Trigonal Ta2HfCrN4 from first principles

This crystal was built from Ta2NbVN4 (P3m1; itself made from TaN by substitution) by replacing V by Cr, then replacing Nb by Hf.

How was it computed?
We optimised the atoms and lattice with plane-wave PBE in GPAW, keeping the symmetry. For comparison we relaxed it with the machine-learned potential PET-OMat-S.

Computing times, on virtual CPUs of a shared server
Method | k-points | One run
PBE (GPAW) | 14×14×4 | 7.9 min on 8 CPUs
PET-OMat-S | n/a | under 1 s on 1 CPU
One run is the wall time to compute the 8-atom cell from scratch, at fixed geometry with those k-points, plus any analysis of its bands, orbitals and charges, which differs between methods.

A machine-learned potential finds that this structure, once disturbed, distorts and gains at least 161 meV per atom. The density of states is a broadened average over interpolated bands, and can be 20% or more from the value at the Fermi level itself. The spins were started parallel, and another order may lie lower.

What does the calculation predict?
Property | PBE | PET-OMat-S
Formation energy (eV/atom) | −0.718 | −0.827
Spin moment per atom (μB) | 0.17 | n/a
Volume per atom (Å³) | 12.93 | 12.98
Bulk modulus (GPa) | n/a | 198
Density of states at E_F (states/eV per atom) | 0.49 | n/a

It has no band gap in PBE.

What is known of its stability?
At 0 K, PET-OMat-S finds it unstable, with imaginary vibration in a supercell of 32 atoms (down to 85i cm⁻¹).

Where are the atoms?
The crystal is trigonal, P3m1 (No. 156), with a = 3.216 Å, c = 11.552 Å. Its sites are N 1a (0, 0, 0.1816), 1b (1/3, 2/3, 0.4601), 1a (0, 0, 0.6690), 1b (1/3, 2/3, 0.9239); Cr 1a (0, 0, 0.4964); Hf 1b (1/3, 2/3, 0.2755); Ta 1a (0, 0, 0.0114), 1b (1/3, 2/3, 0.7521).